Computed properties of CsCrP2Te7 (C2)

The starting structure is that of CsCrP2S7 (C2), with S replaced by Te.

Method
The geometry is from PBE (VASP, 500 eV cutoff) under symmetry constraints.

Computing times, on virtual CPUs of a shared server
Method | k-points | One run
PBE (VASP) | 3×3×3 | 6.8 min on 2 CPUs
One run is the wall time to compute the 11-atom cell from scratch, at fixed geometry with those k-points, plus any analysis of its bands, orbitals and charges, which differs between methods.

Spin-orbit coupling is left out of the properties listed below, though the crystal holds Te. The formation energy's elemental references include orthorhombic P. The spins were started parallel, and another order may lie lower.

Structure
data_CsCrP2Te7
_symmetry_space_group_name_H-M 'C2'
_symmetry_Int_Tables_number 5
_cell_length_a 10.206
_cell_length_b 11.172
_cell_length_c 7.791
_cell_angle_alpha 90
_cell_angle_beta 95.26
_cell_angle_gamma 90
loop_
_atom_site_label
_atom_site_fract_x
_atom_site_fract_y
_atom_site_fract_z
P1 0.3062 0.3624 0.4346
Cr1 0 0.5106 0.5
Te1 0.1556 0.4808 0.2323
Te2 0.167 0.3634 0.6868
Te3 0.3308 0.1523 0.313
Te4 0 0.0062 0.5
Cs1 0 0.1158 0

Cs has 8 Te at 4.00 to 4.37 Å; Cr has 6 Te at 2.67 to 2.76 Å.

Properties
Property | PBE
Band gap (eV) | 0.26
Formation energy (eV/atom) | −0.139
Spin moment per atom (μB) | 0.27
Volume per atom (Å³) | 40.21

The PBE gap is so narrow that the bands may be crossed or inverted. The machine-learned potential MACE-MPA-0 has no result, as it relaxes the crystal to another structure.